Relaxed structures: Ga5AlAs2Sb4

One point defect at a time was put into Ga5AlAs2Sb4: As vacancy (next to 4 Ga); Sb-on-As antisite (next to 2 Al and 2 Ga); Sb vacancy (site 4 of 4). The perfect cell has 36 atoms. Its lattice was held, and the atoms relaxed.

A neutral Sb-on-As antisite (next to 2 Al and 2 Ga) in Ga5AlAs2Sb4 (Cm), 36-atom cell, relaxed in r2SCAN:
36
Lattice="-2.7735 0 9.6946 -7.8586 -6.3323 0.0018 7.8586 -6.3323 -0.0018" pbc="T T T"
Ga 4.214 -8.443 0.407
Ga -3.561 -6.322 0.474
Ga 4.298 -4.231 0.473
Ga 0.451 -10.555 1.143
Ga 0.451 -6.331 1.143
Ga 0.588 -2.111 1.082
Sb 1.887 -8.443 1.716
Sb -5.919 -6.309 1.719
Sb 1.94 -4.245 1.718
As -1.773 -10.52 2.24
As -1.773 -6.366 2.24
Sb -1.758 -2.111 2.256
Al -1.923 -8.443 3.62
Al 5.919 -6.206 3.693
Al -1.939 -4.348 3.695
Ga 2.291 -8.443 4.296
Ga -5.59 -6.34 4.306
Ga 2.269 -4.214 4.304
Sb -4.218 -8.443 4.97
Sb 3.619 -6.317 4.99
Sb -4.239 -4.237 4.992
Sb -0.032 -8.443 5.529
Sb -7.89 -6.317 5.547
Sb -0.031 -4.236 5.545
Ga -0.193 -10.554 7.109
Ga -0.193 -6.332 7.109
Ga -0.197 -2.111 7.089
Ga -4.013 -8.443 7.59
Ga 3.847 -6.332 7.598
Ga -4.012 -4.222 7.599
Sb -2.591 -2.111 8.219
Sb -2.606 -10.552 8.25
Sb -2.606 -6.334 8.25
As -6.204 -8.443 8.778
As 1.652 -6.33 8.766
As -6.206 -4.224 8.767

A neutral Sb-on-As antisite (next to 2 Al and 2 Ga) in Ga5AlAs2Sb4 (Cm), 36-atom cell, relaxed in PBEsol:
36
Lattice="-2.757 0 9.6692 -7.8289 -6.3153 -0.0031 7.8289 -6.3153 0.0031" pbc="T T T"
Ga 4.197 -8.42 0.401
Ga -3.544 -6.306 0.46
Ga 4.285 -4.219 0.463
Ga 0.448 -10.528 1.148
Ga 0.448 -6.313 1.148
Ga 0.584 -2.105 1.085
Sb 1.882 -8.42 1.715
Sb -5.891 -6.291 1.713
Sb 1.937 -4.235 1.716
As -1.77 -10.491 2.226
As -1.77 -6.35 2.226
Sb -1.756 -2.105 2.247
Al -1.903 -8.42 3.605
Al 5.907 -6.187 3.682
Al -1.922 -4.339 3.679
Ga 2.287 -8.42 4.289
Ga -5.566 -6.323 4.295
Ga 2.262 -4.202 4.298
Sb -4.191 -8.42 4.959
Sb 3.615 -6.3 4.983
Sb -4.214 -4.225 4.98
Sb -0.029 -8.42 5.516
Sb -7.859 -6.3 5.53
Sb -0.031 -4.226 5.533
Ga -0.19 -10.524 7.093
Ga -0.19 -6.317 7.093
Ga -0.191 -2.105 7.07
Ga -4 -8.42 7.573
Ga 3.832 -6.315 7.586
Ga -3.996 -4.211 7.583
Sb -2.59 -10.523 8.23
Sb -2.59 -6.318 8.23
Sb -2.576 -2.105 8.197
As 1.647 -6.313 8.746
As -6.182 -4.212 8.743
As -6.184 -8.42 8.753

A neutral Sb vacancy (site 4 of 4) in Ga5AlAs2Sb4 (Cm), 36-atom cell, relaxed in r2SCAN:
35
Lattice="-2.7735 0 9.6946 -7.8586 -6.3323 0.0018 7.8586 -6.3323 -0.0018" pbc="T T T"
Ga 4.217 -8.43 0.447
Ga 4.217 -4.235 0.447
Ga -3.59 -6.332 0.485
Ga 0.463 -10.531 1.156
Ga 0.453 -6.332 1.154
Ga 0.463 -2.133 1.156
Sb -5.971 -6.332 1.736
Sb 1.934 -8.388 1.864
Sb 1.934 -4.277 1.864
As -1.813 -10.518 2.219
As -1.813 -2.146 2.219
As -1.797 -6.332 2.255
Al 6.174 -6.332 3.423
Al -1.929 -8.418 3.675
Al -1.929 -4.247 3.675
Ga -5.592 -6.332 4.325
Ga 2.548 -7.886 4.502
Ga 2.548 -4.779 4.502
Sb -4.279 -8.598 4.95
Sb -4.279 -4.067 4.95
Sb 0.064 -8.386 5.498
Sb 0.064 -4.279 5.498
Sb -7.955 -6.332 5.559
Ga -0.212 -10.489 7.09
Ga -0.288 -6.332 7.114
Ga -0.212 -2.176 7.09
Ga 3.734 -6.332 7.34
Ga -4.034 -8.449 7.562
Ga -4.034 -4.216 7.562
Sb -2.647 -10.579 8.201
Sb -2.647 -2.086 8.201
Sb -2.661 -6.332 8.262
As 1.631 -6.332 8.729
As -6.226 -8.442 8.778
As -6.226 -4.223 8.778

A neutral Sb vacancy (site 4 of 4) in Ga5AlAs2Sb4 (Cm), 36-atom cell, relaxed in PBEsol:
35
Lattice="-2.757 0 9.6692 -7.8289 -6.3153 -0.0031 7.8289 -6.3153 0.0031" pbc="T T T"
Ga 4.199 -8.423 0.448
Ga 4.199 -4.208 0.448
Ga -3.579 -6.315 0.472
Ga 0.412 -10.519 1.177
Ga 0.476 -6.315 1.166
Ga 0.412 -2.112 1.177
Sb -5.953 -6.315 1.717
Sb 1.934 -8.385 1.891
Sb 1.934 -4.245 1.891
As -1.85 -10.512 2.243
As -1.781 -6.315 2.224
As -1.85 -2.118 2.243
Al 5.733 -6.315 3.579
Al -1.889 -8.386 3.654
Al -1.889 -4.245 3.654
Ga -5.641 -6.315 4.305
Ga 2.717 -7.843 4.498
Ga 2.717 -4.788 4.498
Sb -4.245 -8.531 4.933
Sb -4.245 -4.099 4.933
Sb 0.157 -8.36 5.441
Sb 0.157 -4.271 5.441
Sb -8.023 -6.315 5.505
Ga -0.201 -10.456 7.051
Ga -0.238 -6.315 7.069
Ga -0.201 -2.174 7.051
Ga 3.717 -6.315 7.258
Ga -4.008 -8.416 7.543
Ga -4.008 -4.215 7.543
Sb -2.628 -10.553 8.183
Sb -2.597 -6.315 8.243
Sb -2.628 -2.077 8.183
As -6.197 -8.411 8.737
As 1.646 -6.315 8.703
As -6.197 -4.219 8.737
